Relaxed structures: Fe4N

In Fe4N, every N atom was replaced by C or P. Each began in the structure of Fe4N, and the atoms and the lattice relaxed within its symmetry.

Fe4C (Pm-3m), spin-polarized, relaxed in PBEsol (VASP):
{"group": "Pm-3m", "cell": {"a": 3.718}, "sites": [["C", "1b", 0.5, 0.5, 0.5], ["Fe", "1a", 0, 0, 0], ["Fe", "3c", 0, 0.5, 0.5]]}

Fe4C (Pm-3m), held on the lattice of Fe4N, spin-polarized, relaxed in PBEsol (VASP):
{"group": "Pm-3m", "cell": {"a": 3.7}, "sites": [["C", "1b", 0.5, 0.5, 0.5], ["Fe", "1a", 0, 0, 0], ["Fe", "3c", 0, 0.5, 0.5]]}
